Relaxed structures: TiCo4Ir3

In TiCo4Ir3 at 9 GPa, every Ir atom was replaced by Si, Ni, Ga or Ge. Each began in the structure of TiCo4Ir3, and the atoms and the lattice relaxed at 9 GPa within its symmetry.

TiCo4Ir3 (I4/mmm), at 9 GPa, spin-polarized, relaxed in PBEsol (VASP):
{"group": "I4/mmm", "cell": {"a": 4.188, "c": 10.979}, "sites": [["Co", "8g", 0, 0.5, 0.1249], ["Ir", "2b", 0, 0, 0.5], ["Ir", "4e", 0, 0, 0.254], ["Ti", "2a", 0, 0, 0]]}

TiCo4Ir3 (I4/mmm), at 9 GPa, spin-polarized, relaxed in mBEEF (VASP) (doubtful):
{"group": "I4/mmm", "cell": {"a": 4.071, "c": 11.888}, "sites": [["Co", "8g", 0, 0.5, 0.1254], ["Ir", "2b", 0, 0, 0.5], ["Ir", "4e", 0, 0, 0.2517], ["Ti", "2a", 0, 0, 0]]}

TiCo4Si3 (I4/mmm), at 9 GPa, spin-polarized, relaxed in PBEsol (VASP):
{"group": "I4/mmm", "cell": {"a": 3.761, "c": 11.915}, "sites": [["Co", "8g", 0, 0.5, 0.1353], ["Si", "2b", 0, 0, 0.5], ["Si", "4e", 0, 0, 0.2481], ["Ti", "2a", 0, 0, 0]]}

TiCo4Ni3 (I4/mmm), at 9 GPa, spin-polarized, relaxed in PBEsol (VASP):
{"group": "I4/mmm", "cell": {"a": 3.977, "c": 10.595}, "sites": [["Co", "8g", 0, 0.5, 0.1303], ["Ni", "2b", 0, 0, 0.5], ["Ni", "4e", 0, 0, 0.2569], ["Ti", "2a", 0, 0, 0]]}

TiCo4Ga3 (I4/mmm), at 9 GPa, spin-polarized, relaxed in PBEsol (VASP):
{"group": "I4/mmm", "cell": {"a": 3.945, "c": 11.523}, "sites": [["Co", "8g", 0, 0.5, 0.1266], ["Ga", "2b", 0, 0, 0.5], ["Ga", "4e", 0, 0, 0.2493], ["Ti", "2a", 0, 0, 0]]}

TiCo4Ge3 (I4/mmm), at 9 GPa, spin-polarized, relaxed in PBEsol (VASP):
{"group": "I4/mmm", "cell": {"a": 4.029, "c": 11.229}, "sites": [["Co", "8g", 0, 0.5, 0.1273], ["Ge", "2b", 0, 0, 0.5], ["Ge", "4e", 0, 0, 0.2458], ["Ti", "2a", 0, 0, 0]]}

TiCo4Ge3 (I4/mmm), at 9 GPa, spin-polarized, relaxed in r2SCAN (VASP) (doubtful):
{"group": "I4/mmm", "cell": {"a": 4.053, "c": 11.364}, "sites": [["Co", "8g", 0, 0.5, 0.1264], ["Ge", "2b", 0, 0, 0.5], ["Ge", "4e", 0, 0, 0.2443], ["Ti", "2a", 0, 0, 0]]}

TiCo4Ge3 (I4/mmm), at 9 GPa, spin-polarized, relaxed in mBEEF (VASP) (doubtful):
{"group": "I4/mmm", "cell": {"a": 4.037, "c": 11.295}, "sites": [["Co", "8g", 0, 0.5, 0.1263], ["Ge", "2b", 0, 0, 0.5], ["Ge", "4e", 0, 0, 0.2446], ["Ti", "2a", 0, 0, 0]]}
